Relaxed structures: FeCoPt

Films of FeCoPt with (100) faces were cut to different thicknesses. Each has the bulk's composition, and bare surfaces. Indices refer to the conventional cell of the ordered crystal (Imm2). The in-plane lattice was held at the bulk's, and all atoms relaxed.

The (100) surface of FeCoPt (Imm2), 3.9 Å film, spin-polarized, relaxed in PBEsol (VASP):
9
Lattice="3.5679 0 0 0 7.9394 0 0 0 15.6319" pbc="T T F"
Pt 1.784 1.336 6.491
Co 1.784 3.864 6.694
Fe 1.784 6.717 6.658
Co 0 0.002 7.816
Fe 0 2.63 7.816
Pt 0 5.29 7.816
Co 1.784 3.864 8.938
Fe 1.784 6.717 8.974
Pt 1.784 1.336 9.141

The (100) surface of FeCoPt (Imm2), 5.3 Å film, spin-polarized, relaxed in PBEsol (VASP):
12
Lattice="3.5679 0 0 0 7.9394 0 0 0 16.9479" pbc="T T F"
Pt 1.784 1.321 6.567
Fe 1.784 6.753 6.625
Co 1.784 3.835 6.73
Pt 0 5.308 7.633
Fe 0 2.648 7.808
Co 0 7.923 7.808
Co 1.784 3.953 9.14
Fe 1.784 6.618 9.139
Pt 1.784 1.338 9.314
Co 0 7.804 10.218
Fe 0 2.783 10.322
Pt 0 5.291 10.381

The (100) surface of FeCoPt (Imm2), 6.6 Å film, spin-polarized, relaxed in PBEsol (VASP):
15
Lattice="3.5679 0 0 0 7.9394 0 0 0 18.2638" pbc="T T F"
Pt 1.784 1.333 6.546
Co 1.784 3.855 6.715
Fe 1.784 6.73 6.655
Pt 0 5.298 7.717
Fe 0 2.697 7.789
Co 0 7.885 7.807
Pt 1.784 1.316 9.132
Co 1.784 3.949 9.132
Fe 1.784 6.624 9.132
Fe 0 2.697 10.475
Pt 0 5.298 10.547
Co 0 7.885 10.457
Co 1.784 3.855 11.549
Fe 1.784 6.73 11.609
Pt 1.784 1.333 11.718
